Relaxed structures: Al2TaNbO8

In Al2TaNbO8, one O atom in 24 (site 4 of 8) was replaced by N or F. All runs used one cell of 36 atoms, in which the atoms and the lattice relaxed.

Al2TaNbO8 (P1), relaxed in PBE (VASP):
36
Lattice="-1.9865 -3.8016 6.2137 4.1424 1.9003 6.2127 -6.1289 5.7019 0.0004" pbc="T T T"
O -4.794 3.801 1.27
Nb -5.311 5.702 1.465
O -2.666 0 2.945
O -2.666 3.801 2.945
O 0.68 0 3.26
Ta -2.81 0 4.761
Ta -2.81 3.801 4.761
O -3.323 1.9 4.946
O -3.323 5.701 4.946
Al 0.83 0 5.112
Al -5.299 1.9 5.113
Al 0.83 3.801 5.112
O -4.918 0 5.329
O 1.211 1.9 5.328
O -4.918 3.801 5.328
O -1.011 -0.001 5.352
O -7.14 1.9 5.353
O -1.011 3.801 5.352
O -2.953 0 7.059
O 0.95 0 7.091
O -5.179 1.9 7.092
O 3.176 1.901 7.058
O -2.953 3.801 7.059
O 0.95 3.801 7.091
Al -4.811 0 7.331
Al 1.318 1.9 7.331
Al -4.811 3.801 7.331
O -0.651 -1.901 7.484
O -0.651 1.9 7.483
Nb -1.168 0 7.678
Nb -1.168 3.801 7.678
O -4.652 3.801 9.158
O -1.306 0 9.473
O -1.306 3.801 9.473
Ta 1.332 -1.901 10.974
O 0.819 -0.001 11.159

N substituting for O (site 4 of 8) in Al2TaNbO8 (P1), 1 in 24, spin-polarized, relaxed in PBE (VASP):
36
Lattice="-1.9868 -3.8054 6.2242 4.1603 1.9024 6.2289 -6.1468 5.7076 -0.0051" pbc="T T T"
N -0.956 0.006 0.996
O -4.774 3.78 1.281
Nb -5.281 5.708 1.502
O -2.689 -0.007 2.945
O -2.662 3.819 2.946
O 0.689 0.007 3.307
Ta -2.816 0 4.77
Ta -2.811 3.804 4.763
O -3.329 1.903 4.932
O -3.322 5.713 4.955
Al 0.836 -0.003 5.139
Al -5.314 1.899 5.114
Al 0.832 3.81 5.118
O -4.926 -0.005 5.325
O -1.016 0.004 5.348
O 1.235 1.906 5.331
O -4.925 3.807 5.327
O -7.184 1.903 5.37
O -1.012 3.799 5.352
O -2.96 -0.014 7.056
O 0.943 0.007 7.092
O -5.164 1.9 7.066
O -2.959 3.814 7.054
O 0.94 3.8 7.094
Al -4.819 -0.013 7.338
Al 1.288 1.907 7.338
Al -4.818 3.812 7.317
O -0.606 -1.878 7.505
O -0.66 1.902 7.492
Nb -1.174 -0.009 7.692
Nb -1.176 3.814 7.694
O -4.633 3.796 9.156
O -1.305 0 9.489
O -1.331 3.798 9.494
Ta 1.34 -1.904 10.964
O 0.834 -0.007 11.173

F substituting for O (site 4 of 8) in Al2TaNbO8 (P1), 1 in 24, spin-polarized, relaxed in PBE (VASP):
36
Lattice="-1.9916 -3.8153 6.2286 4.1466 1.9091 6.2268 -6.1359 5.722 0.0028" pbc="T T T"
O -4.786 3.749 1.231
Nb -5.135 5.723 1.539
O -2.673 -0.003 2.95
O -2.692 3.815 2.952
O 0.712 0.014 3.308
Ta -2.817 0.004 4.773
Ta -2.815 3.81 4.775
O -3.349 1.905 4.95
O -3.298 5.731 4.972
Al 0.83 0.01 5.139
Al -5.326 1.902 5.116
Al 0.829 3.813 5.118
O -4.93 -0.008 5.347
O 1.249 1.911 5.347
O -4.93 3.821 5.346
O -1.016 3.779 5.349
O -1.02 0.035 5.356
O -7.192 1.91 5.423
O -2.974 -0.026 7.072
O 0.966 0.034 7.097
O -5.157 1.905 7.122
F 3.098 1.914 7.12
O -2.969 3.832 7.057
O 0.958 3.785 7.102
Al -4.821 -0.049 7.346
Al -4.817 3.858 7.319
Al 1.225 1.912 7.358
O -0.621 -1.841 7.456
O -0.675 1.907 7.497
Nb -1.187 -0.01 7.7
Nb -1.189 3.825 7.704
O -4.638 3.818 9.153
O -1.303 -0.006 9.505
O -1.359 3.813 9.51
Ta 1.328 -1.906 10.947
O 0.837 -0.005 11.188
